Relaxed structures: MgGeN2

A uniaxial stress strained MgGeN2 along [0001]. Positive strain is tensile. Indices refer to the conventional cell of the ordered crystal (R-3m). The atoms and the rest of the lattice relaxed, so that the only stress is the imposed one.

MgGeN2 (R-3m), -0.8% uniaxial strain along [0001], relaxed in PBEsol (Quantum ESPRESSO):
{"group": "R-3m", "cell": {"a": 2.967, "c": 14.804}, "sites": [["Ge", "3a", 0, 0, 0], ["Mg", "3b", 0, 0, 0.5], ["N", "6c", 0, 0, 0.2587]]}

MgGeN2 (R-3m), +0.8% uniaxial strain along [0001], relaxed in PBEsol (Quantum ESPRESSO):
{"group": "R-3m", "cell": {"a": 2.963, "c": 15.043}, "sites": [["Ge", "3a", 0, 0, 0], ["Mg", "3b", 0, 0, 0.5], ["N", "6c", 0, 0, 0.2592]]}

MgGeN2 (R-3m), +1.6% uniaxial strain along [0001], relaxed in PBEsol (Quantum ESPRESSO):
{"group": "R-3m", "cell": {"a": 2.961, "c": 15.162}, "sites": [["Ge", "3a", 0, 0, 0], ["Mg", "3b", 0, 0, 0.5], ["N", "6c", 0, 0, 0.2594]]}

MgGeN2 (R-3m), +1.6% uniaxial strain along [0001], other dimensions held, relaxed in PBEsol (Quantum ESPRESSO):
{"group": "R-3m", "cell": {"a": 2.965, "c": 15.162}, "sites": [["Ge", "3a", 0, 0, 0], ["Mg", "3b", 0, 0, 0.5], ["N", "6c", 0, 0, 0.2595]]}
